Relaxed structures: Hf4TaC3N2

One point defect at a time was put into Hf4TaC3N2: N-on-C antisite (next to 5 Hf and 1 Ta); N vacancy (next to 4 Hf and 2 Ta); Hf vacancy (site 2 of 4). The perfect cell has 30 atoms. Its lattice was held, and the atoms relaxed.

Hf4TaC3N2 (Cm), relaxed in r2SCAN:
{"group": "Cm", "cell": {"a": 10.715, "b": 3.225, "c": 7.906, "beta": 119.61}, "sites": [["C", "2a", 0.3033, 0.5, 0.7064], ["C", "2a", 0.4029, 0, 0.098], ["C", "2a", 0.4994, 0.5, 0.4986], ["Hf", "2a", 0.1029, 0.5, 0.4033], ["Hf", "2a", 0.1997, 0, 0.7994], ["Hf", "2a", 0.3034, 0.5, 0.198], ["Hf", "2a", 0.4025, 0, 0.6028], ["N", "2a", 0.0977, 0.5, 0.9032], ["N", "2a", 0.1978, 0, 0.2932], ["Ta", "2a", 0.4904, 0.5, 0.9971]]}

Hf4TaC3N2 (Cm), relaxed in PBEsol:
{"group": "Cm", "cell": {"a": 10.65, "b": 3.206, "c": 7.859, "beta": 119.6}, "sites": [["C", "2a", 0.3032, 0.5, 0.7066], ["C", "2a", 0.403, 0, 0.0978], ["C", "2a", 0.4995, 0.5, 0.4987], ["Hf", "2a", 0.1028, 0.5, 0.4029], ["Hf", "2a", 0.1994, 0, 0.7998], ["Hf", "2a", 0.303, 0.5, 0.1982], ["Hf", "2a", 0.4018, 0, 0.6021], ["N", "2a", 0.0974, 0.5, 0.903], ["N", "2a", 0.1978, 0, 0.2934], ["Ta", "2a", 0.4921, 0.5, 0.9976]]}

Hf4TaC3N2 (Cm), relaxed in r2SCAN+D3(BJ)-ATM:
{"group": "Cm", "cell": {"a": 10.698, "b": 3.218, "c": 7.891, "beta": 119.61}, "sites": [["C", "2a", 0.3032, 0.5, 0.7064], ["C", "2a", 0.4029, 0, 0.098], ["C", "2a", 0.4994, 0.5, 0.4986], ["Hf", "2a", 0.1029, 0.5, 0.4033], ["Hf", "2a", 0.1996, 0, 0.7994], ["Hf", "2a", 0.3034, 0.5, 0.1981], ["Hf", "2a", 0.4024, 0, 0.6026], ["N", "2a", 0.0977, 0.5, 0.9032], ["N", "2a", 0.1978, 0, 0.2932], ["Ta", "2a", 0.4905, 0.5, 0.9971]]}

A neutral N-on-C antisite (next to 5 Hf and 1 Ta) in Hf4TaC3N2 (Cm), 30-atom cell, relaxed in r2SCAN:
30
Lattice="5.3577 -4.8375 -0.0039 5.3577 4.8375 -0.0039 -3.9014 0 6.8763" pbc="T T T"
Ta 5.448 -1.615 0.017
Ta 5.448 1.615 0.017
N 3.932 -3.218 0.671
N 3.923 0 0.674
N 3.932 3.218 0.671
Hf 2.429 -1.619 1.376
Hf 7.783 0 1.366
Hf 2.429 1.619 1.376
C 6.321 -1.625 2.021
N 0.97 0 2.023
C 6.321 1.625 2.021
Hf 4.845 -3.215 2.728
Hf 4.859 0 2.729
Hf 4.845 3.215 2.728
C 3.408 -1.612 3.436
C -1.935 0 3.442
C 3.408 1.612 3.436
Hf 1.933 -3.222 4.101
Hf 1.948 0 4.121
Hf 1.933 3.222 4.101
N 0.48 -1.606 4.843
N 0.48 1.606 4.843
N 5.847 0 4.872
Hf 4.332 -1.619 5.52
Hf -1.019 0 5.514
Hf 4.332 1.619 5.52
C 2.877 -3.23 6.199
C 2.879 0 6.191
C 2.877 3.23 6.199
Ta -3.82 0 6.843

A neutral N-on-C antisite (next to 5 Hf and 1 Ta) in Hf4TaC3N2 (Cm), 30-atom cell, relaxed in PBEsol:
30
Lattice="5.3251 -4.8088 -0.0036 5.3251 4.8088 -0.0036 -3.8775 0 6.8355" pbc="T T T"
Ta 5.397 -1.605 0.013
Ta 5.397 1.605 0.013
N 3.91 -3.2 0.667
N 3.904 0 0.669
N 3.91 3.2 0.667
Hf 2.421 -1.607 1.366
Hf 7.744 0 1.357
Hf 2.421 1.607 1.366
C 6.284 -1.613 2.005
N 0.966 0 2.007
C 6.284 1.613 2.005
Hf 4.824 -3.199 2.717
Hf 4.835 0 2.72
Hf 4.824 3.199 2.717
C 3.386 -1.603 3.417
C -1.926 0 3.422
C 3.386 1.603 3.417
Hf 1.921 -3.203 4.08
Hf 1.933 0 4.092
Hf 1.921 3.203 4.08
N 0.478 -1.598 4.817
N 5.811 0 4.839
N 0.478 1.598 4.817
Hf 4.312 -1.608 5.483
Hf -1.008 0 5.48
Hf 4.312 1.608 5.483
C 2.857 -3.21 6.165
C 2.858 0 6.157
C 2.857 3.21 6.165
Ta -3.816 0 6.809

A neutral N vacancy (next to 4 Hf and 2 Ta) in Hf4TaC3N2 (Cm), 30-atom cell, relaxed in r2SCAN:
29
Lattice="5.3577 -4.8375 -0.0039 5.3577 4.8375 -0.0039 -3.9014 0 6.8763" pbc="T T T"
Ta 0.085 0 0.021
N 3.933 -3.227 0.664
N 3.933 3.227 0.664
Hf 2.407 -1.663 1.392
Hf 7.801 0 1.375
Hf 2.407 1.663 1.392
C 6.322 -1.615 2.006
C 0.957 0 2.014
C 6.322 1.615 2.006
Hf 4.861 -3.21 2.738
Hf 4.861 3.21 2.738
Hf 4.894 0 2.802
C 3.409 -1.608 3.443
C 3.409 1.608 3.443
C -1.943 0 3.454
Hf 1.932 -3.208 4.114
Hf 1.941 0 4.097
Hf 1.932 3.208 4.114
N 5.833 0 4.826
N 0.478 -1.61 4.851
N 0.478 1.61 4.851
Hf 4.328 -1.615 5.511
Hf -1.023 0 5.471
Hf 4.328 1.615 5.511
C 2.882 -3.23 6.206
C 2.869 0 6.201
C 2.882 3.23 6.206
Ta 1.543 -1.658 6.852
Ta 1.543 1.658 6.852

A neutral N vacancy (next to 4 Hf and 2 Ta) in Hf4TaC3N2 (Cm), 30-atom cell, relaxed in PBEsol:
29
Lattice="5.3251 -4.8088 -0.0036 5.3251 4.8088 -0.0036 -3.8775 0 6.8355" pbc="T T T"
Ta 0.066 0 0.015
N 3.911 -3.203 0.661
N 3.911 3.203 0.661
Hf 2.395 -1.652 1.383
Hf 7.757 0 1.363
Hf 2.395 1.652 1.383
C 6.285 -1.606 1.993
C 0.956 0 2.002
C 6.285 1.606 1.993
Hf 4.834 -3.192 2.725
Hf 4.834 3.192 2.725
Hf 4.867 0 2.789
C 3.388 -1.597 3.42
C -1.931 0 3.435
C 3.388 1.597 3.42
Hf 1.919 -3.19 4.09
Hf 1.926 0 4.078
Hf 1.919 3.19 4.09
N 0.476 -1.598 4.825
N 5.796 0 4.795
N 0.476 1.598 4.825
Hf -1.018 0 5.437
Hf 4.31 -1.607 5.478
Hf 4.31 1.607 5.478
C 2.864 -3.21 6.17
C 2.846 0 6.167
C 2.864 3.21 6.17
Ta 1.529 -1.656 6.809
Ta 1.529 1.656 6.809

A neutral Hf vacancy (site 2 of 4) in Hf4TaC3N2 (Cm), 30-atom cell, relaxed in r2SCAN:
29
Lattice="5.3577 -4.8375 -0.0039 5.3577 4.8375 -0.0039 -3.9014 0 6.8763" pbc="T T T"
N 3.928 -3.25 0.655
N 3.932 0 0.674
N 3.928 3.25 0.655
Hf 2.456 -1.604 1.397
Hf 7.818 0 1.42
Hf 2.456 1.604 1.397
C 0.924 0 1.886
C 6.333 -1.621 2.019
C 6.333 1.621 2.019
Hf 4.927 -3.254 2.782
Hf 4.822 0 2.761
Hf 4.927 3.254 2.782
C 3.469 -1.678 3.4
C 3.469 1.678 3.4
C -1.934 0 3.451
Hf 1.936 -3.158 4.117
Hf 1.936 3.158 4.117
N 5.825 0 4.838
N 0.415 -1.692 4.909
N 0.415 1.692 4.909
Hf 4.275 -1.569 5.482
Hf -0.938 0 5.49
Hf 4.275 1.569 5.482
C 2.871 -3.229 6.196
C 2.871 3.229 6.196
C 2.865 0 6.264
Ta 1.512 -1.553 6.841
Ta 1.512 1.553 6.841
Ta -3.843 0 6.868

A neutral Hf vacancy (site 2 of 4) in Hf4TaC3N2 (Cm), 30-atom cell, relaxed in PBEsol:
29
Lattice="5.3251 -4.8088 -0.0036 5.3251 4.8088 -0.0036 -3.8775 0 6.8355" pbc="T T T"
N 3.908 -3.225 0.652
N 3.913 0 0.669
N 3.908 3.225 0.652
Hf 2.442 -1.593 1.386
Hf 7.771 0 1.403
Hf 2.442 1.593 1.386
C 0.924 0 1.892
C 6.294 -1.611 2.007
C 6.294 1.611 2.007
Hf 4.8 0 2.743
Hf 4.898 -3.235 2.765
Hf 4.898 3.235 2.765
C 3.442 -1.66 3.385
C -1.927 0 3.43
C 3.442 1.66 3.385
Hf 1.923 -3.147 4.092
Hf 1.923 3.147 4.092
N 5.791 0 4.811
N 0.42 -1.676 4.875
N 0.42 1.676 4.875
Hf 4.258 -1.563 5.452
Hf -0.934 0 5.461
Hf 4.258 1.563 5.452
C 2.856 -3.207 6.16
C 2.837 0 6.22
C 2.856 3.207 6.16
Ta 1.492 -1.559 6.802
Ta -3.834 0 6.824
Ta 1.492 1.559 6.802

A neutral Hf vacancy (site 2 of 4) in Hf4TaC3N2 (Cm), 30-atom cell, relaxed in r2SCAN+D3(BJ)-ATM:
29
Lattice="5.3492 -4.8277 -0.0033 5.3492 4.8277 -0.0033 -3.8946 0 6.8628" pbc="T T T"
N 3.922 -3.244 0.654
N 3.925 0 0.673
N 3.922 3.244 0.654
Hf 2.453 -1.6 1.394
Hf 7.807 0 1.417
Hf 2.453 1.6 1.394
C 0.924 0 1.885
C 6.323 -1.617 2.016
C 6.323 1.617 2.016
Hf 4.92 -3.248 2.778
Hf 4.816 0 2.756
Hf 4.92 3.248 2.778
C 3.463 -1.673 3.395
C -1.931 0 3.444
C 3.463 1.673 3.395
Hf 1.933 -3.151 4.11
Hf 1.933 3.151 4.11
N 5.817 0 4.83
N 0.416 -1.686 4.898
N 0.416 1.686 4.898
Hf 4.269 -1.566 5.473
Hf -0.936 0 5.48
Hf 4.269 1.566 5.473
C 2.867 -3.223 6.184
C 2.861 0 6.25
C 2.867 3.223 6.184
Ta 1.509 -1.549 6.827
Ta 1.509 1.549 6.827
Ta -3.837 0 6.855
